Relaxed structures: K2Te

Shear strain was applied to K2Te between [001] and [110]. The strain is the decrease of the right angle between them, in hundredths of a radian. Only the atoms relaxed in the strained cells.

K2Te (Fm-3m), relaxed in PBE (VASP):
{"group": "Fm-3m", "cell": {"a": 8.237}, "sites": [["K", "8c", 0.25, 0.25, 0.25], ["Te", "4a", 0, 0, 0]]}

K2Te (Fm-3m), relaxed in SCAN (GPAW):
{"group": "Fm-3m", "cell": {"a": 8.147}, "sites": [["K", "8c", 0.25, 0.25, 0.25], ["Te", "4a", 0, 0, 0]]}

K2Te (Fm-3m), +1.8% shear strain between [001] and [110], relaxed in PBE (VASP):
{"group": "C2/m", "cell": {"a": 10.003, "b": 5.824, "c": 5.825, "beta": 124.58}, "sites": [["K", "4i", 0.2499, 0.5, 0.2524], ["Te", "2a", 0, 0, 0]]}

K2Te (Fm-3m), +1.8% shear strain between [001] and [110], relaxed in SCAN (GPAW):
{"group": "C2/m", "cell": {"a": 9.894, "b": 5.761, "c": 5.761, "beta": 124.58}, "sites": [["K", "4i", 0.2497, 0.5, 0.2526], ["Te", "2a", 0, 0, 0]]}

K2Te (Fm-3m), +3.6% shear strain between [001] and [110], relaxed in PBE (VASP):
{"group": "C2/m", "cell": {"a": 9.917, "b": 5.824, "c": 5.825, "beta": 123.88}, "sites": [["K", "4i", 0.2497, 0.5, 0.2543], ["Te", "2a", 0, 0, 0]]}

K2Te (Fm-3m), +3.6% shear strain between [001] and [110], relaxed in SCAN (GPAW):
{"group": "C2/m", "cell": {"a": 9.809, "b": 5.761, "c": 5.762, "beta": 123.88}, "sites": [["K", "4i", 0.2494, 0.5, 0.255], ["Te", "2a", 0, 0, 0]]}

K2Te (Fm-3m), +5.4% shear strain between [001] and [110], relaxed in PBE (VASP):
{"group": "C2/m", "cell": {"a": 9.832, "b": 5.824, "c": 5.827, "beta": 123.19}, "sites": [["K", "4i", 0.2492, 0.5, 0.2562], ["Te", "2a", 0, 0, 0]]}

K2Te (Fm-3m), +5.4% shear strain between [001] and [110], relaxed in SCAN (GPAW):
{"group": "C2/m", "cell": {"a": 9.725, "b": 5.761, "c": 5.763, "beta": 123.19}, "sites": [["K", "4i", 0.2492, 0.5, 0.2569], ["Te", "2a", 0, 0, 0]]}
